Relaxed structures: Ga2Al3As5

One point defect at a time was put into Ga2Al3As5: Al vacancy (site 1 of 2); Al vacancy (site 2 of 2); As-on-Al antisite (site 2 of 2). The perfect cell has 40 atoms. Its lattice was held, and the atoms relaxed.

Ga2Al3As5 (C2), relaxed in r2SCAN:
{"group": "C2", "cell": {"a": 12.686, "b": 5.674, "c": 8.971, "beta": 134.98}, "sites": [["Al", "2a", 0, 0.2008, 0], ["Al", "4c", 0.1998, 0.1999, 0.5999], ["As", "2b", 0, 0.9498, 0.5], ["As", "4c", 0.1001, 0.4501, 0.3002], ["As", "4c", 0.1998, 0.9499, 0.1001], ["Ga", "4c", 0.1003, 0.6998, 0.8003]]}

A neutral Al vacancy (site 1 of 2) in Ga2Al3As5 (C2), 40-atom cell, spin-polarized, relaxed in r2SCAN:
39
Lattice="-6.3441 -5.6744 6.3422 6.3441 -5.6744 -6.3422 6.3461 -5.6744 6.3442" pbc="T T T"
As 3.183 -5.428 -3.125
Ga 7.591 -6.805 -2.546
As 5.668 -8.183 -1.887
Al 10.15 -9.646 -1.266
As 1.961 -8.177 -0.653
As 1.903 -2.555 -0.629
Al 6.328 -9.627 -0.001
Al 0.028 -6.81 0.001
As 4.442 -11.065 0.636
As 4.42 -5.448 0.581
Al 2.558 -9.612 1.247
Al 8.878 -12.494 1.296
Al 2.546 -4.002 1.25
As 0.645 -11.045 1.885
As 6.994 -8.237 1.911
As 0.626 -5.378 1.918
Ga 5.076 -12.484 2.541
Ga 5.079 -6.805 2.515
Ga -1.277 -9.669 2.556
Ga -1.285 -3.943 2.564
As 3.167 -13.912 3.165
As 3.18 -8.221 3.177
Ga 7.634 -9.67 3.822
Ga 1.269 -6.809 3.81
As 5.709 -11.068 4.448
As -0.635 -8.23 4.441
As 5.715 -5.381 4.439
Al 3.808 -9.646 5.074
Al -2.538 -6.808 5.073
As 1.91 -11.071 5.702
As 1.901 -5.384 5.722
Al -0.024 -9.687 6.322
Al 6.346 -6.812 6.343
As 4.451 -13.908 6.98
As 4.437 -8.226 6.976
Al 2.544 -12.482 7.613
As 0.617 -8.25 8.234
As 3.169 -11.061 9.516
Ga 1.287 -9.615 10.162

A neutral Al vacancy (site 1 of 2) in Ga2Al3As5 (C2), 40-atom cell, spin-polarized, relaxed in PBEsol (doubtful):
39
Lattice="-6.3383 -5.6692 6.3368 6.3383 -5.6692 -6.3368 6.3401 -5.6692 6.3386" pbc="T T T"
As 3.23 -5.543 -2.963
Ga 7.536 -6.83 -2.545
As 5.502 -8.045 -1.848
Al 10.14 -9.637 -1.266
As 2.111 -8.055 -0.707
As 1.903 -2.571 -0.638
Al 6.297 -9.574 -0.045
Al 0.076 -6.836 0.004
As 4.375 -5.567 0.429
As 4.431 -11.041 0.636
Al 2.539 -9.567 1.205
Al 2.586 -4.037 1.23
Al 8.87 -12.451 1.342
As 0.637 -11.03 1.88
As 6.994 -8.237 1.905
As 0.633 -5.369 1.928
Ga 5.059 -12.469 2.545
Ga 5.08 -6.766 2.464
Ga -1.315 -9.702 2.573
Ga -1.266 -3.907 2.605
As 3.148 -13.908 3.149
As 3.19 -8.203 3.164
As -3.169 -5.363 3.171
Ga 7.669 -9.701 3.802
Ga 1.276 -6.807 3.819
As -0.634 -8.237 4.44
As 5.723 -5.365 4.417
As 5.714 -11.065 4.453
Al 3.805 -9.637 5.07
Al -2.537 -6.802 5.068
As 1.896 -11.067 5.683
As 1.883 -5.365 5.73
Al -0.066 -9.708 6.336
Al 6.336 -6.811 6.327
As 4.464 -13.912 6.99
As 4.423 -8.216 6.984
Al 2.553 -12.466 7.601
As 0.608 -8.243 8.237
Ga 1.299 -9.571 10.19

A neutral Al vacancy (site 2 of 2) in Ga2Al3As5 (C2), 40-atom cell, spin-polarized, relaxed in r2SCAN:
{"group": "C2", "cell": {"a": 17.941, "b": 11.349, "c": 12.686, "beta": 134.98}, "sites": [["Al", "2a", 0, 0.3994, 0], ["Al", "2a", 0, 0.8996, 0], ["Al", "2b", 0, 0.1495, 0.5], ["Al", "4c", 0.1983, 0.4025, 0.7978], ["Al", "4c", 0.1984, 0.8975, 0.7969], ["Al", "4c", 0.2, 0.65, 0.2998], ["Al", "4c", 0.2024, 0.1505, 0.3028], ["As", "4c", 0.0486, 0.7709, 0.6951], ["As", "4c", 0.0496, 0.5252, 0.1991], ["As", "4c", 0.0501, 0.2751, 0.7], ["As", "4c", 0.0509, 0.0245, 0.2008], ["As", "4c", 0.1457, 0.5292, 0.5968], ["As", "4c", 0.1499, 0.2744, 0.1003], ["As", "4c", 0.15, 0.0247, 0.5997], ["As", "4c", 0.1507, 0.7759, 0.1002], ["As", "4c", 0.2487, 0.0237, 0.9979], ["As", "4c", 0.2494, 0.2766, 0.5007], ["Ga", "4c", 0.0985, 0.4029, 0.4004], ["Ga", "4c", 0.0991, 0.8978, 0.4], ["Ga", "4c", 0.0996, 0.1499, 0.8994], ["Ga", "4c", 0.1002, 0.6498, 0.8984]]}

A neutral Al vacancy (site 2 of 2) in Ga2Al3As5 (C2), 40-atom cell, spin-polarized, relaxed in PBEsol (doubtful):
{"group": "C2", "cell": {"a": 17.925, "b": 11.338, "c": 12.675, "beta": 134.98}, "sites": [["Al", "2a", 0, 0.3995, 0], ["Al", "2a", 0, 0.8997, 0], ["Al", "2b", 0, 0.1496, 0.5], ["Al", "4c", 0.1946, 0.8941, 0.7945], ["Al", "4c", 0.1966, 0.4062, 0.793], ["Al", "4c", 0.1997, 0.6495, 0.2986], ["Al", "4c", 0.2059, 0.148, 0.3064], ["As", "4c", 0.044, 0.7594, 0.6784], ["As", "4c", 0.0483, 0.5259, 0.1987], ["As", "4c", 0.0495, 0.2764, 0.6996], ["As", "4c", 0.0519, 0.0234, 0.2031], ["As", "4c", 0.1333, 0.5395, 0.587], ["As", "4c", 0.1497, 0.0229, 0.5996], ["As", "4c", 0.1507, 0.2738, 0.1017], ["As", "4c", 0.1518, 0.7771, 0.1], ["As", "4c", 0.248, 0.0236, 0.9976], ["As", "4c", 0.25, 0.2773, 0.5018], ["Ga", "4c", 0.0958, 0.8944, 0.3979], ["Ga", "4c", 0.0987, 0.1503, 0.899], ["Ga", "4c", 0.0998, 0.4059, 0.4044], ["Ga", "4c", 0.1005, 0.653, 0.8949]]}

A neutral As-on-Al antisite (site 2 of 2) in Ga2Al3As5 (C2), 40-atom cell, relaxed in r2SCAN:
{"group": "C2", "cell": {"a": 17.941, "b": 11.349, "c": 12.686, "beta": 134.98}, "sites": [["Al", "2a", 0, 0.3996, 0], ["Al", "2a", 0, 0.8998, 0], ["Al", "2b", 0, 0.15, 0.5], ["Al", "4c", 0.1981, 0.1505, 0.297], ["Al", "4c", 0.2002, 0.6503, 0.3011], ["Al", "4c", 0.2014, 0.3976, 0.8027], ["Al", "4c", 0.2017, 0.9027, 0.802], ["As", "2b", 0, 0.6488, 0.5], ["As", "4c", 0.0486, 0.0266, 0.1978], ["As", "4c", 0.05, 0.2748, 0.6998], ["As", "4c", 0.0512, 0.524, 0.2011], ["As", "4c", 0.052, 0.7831, 0.7091], ["As", "4c", 0.1492, 0.7737, 0.0998], ["As", "4c", 0.1501, 0.0259, 0.6001], ["As", "4c", 0.1502, 0.2757, 0.0994], ["As", "4c", 0.1598, 0.5163, 0.6069], ["As", "4c", 0.2481, 0.5262, 0.9977], ["As", "4c", 0.2491, 0.7736, 0.5009], ["Ga", "4c", 0.0983, 0.6494, 0.8994], ["Ga", "4c", 0.1008, 0.3973, 0.3989], ["Ga", "4c", 0.1012, 0.1501, 0.9004], ["Ga", "4c", 0.1014, 0.903, 0.4001]]}

A neutral As-on-Al antisite (site 2 of 2) in Ga2Al3As5 (C2), 40-atom cell, relaxed in PBEsol:
{"group": "C2", "cell": {"a": 17.925, "b": 11.338, "c": 12.675, "beta": 134.98}, "sites": [["Al", "2a", 0, 0.3996, 0], ["Al", "2a", 0, 0.8999, 0], ["Al", "2b", 0, 0.1501, 0.5], ["Al", "4c", 0.1983, 0.1506, 0.2972], ["Al", "4c", 0.2002, 0.6504, 0.301], ["Al", "4c", 0.2014, 0.3976, 0.8029], ["Al", "4c", 0.2017, 0.9026, 0.802], ["As", "2b", 0, 0.6488, 0.5], ["As", "4c", 0.0488, 0.0265, 0.1981], ["As", "4c", 0.0499, 0.2748, 0.7], ["As", "4c", 0.0511, 0.5241, 0.2012], ["As", "4c", 0.0517, 0.7825, 0.7084], ["As", "4c", 0.1491, 0.7737, 0.0994], ["As", "4c", 0.15, 0.0258, 0.5999], ["As", "4c", 0.1501, 0.2755, 0.099], ["As", "4c", 0.1589, 0.5167, 0.6061], ["As", "4c", 0.2483, 0.5265, 0.9979], ["As", "4c", 0.2491, 0.7741, 0.5008], ["Ga", "4c", 0.0982, 0.6493, 0.8991], ["Ga", "4c", 0.1006, 0.3973, 0.3987], ["Ga", "4c", 0.1009, 0.15, 0.9002], ["Ga", "4c", 0.1015, 0.903, 0.4002]]}
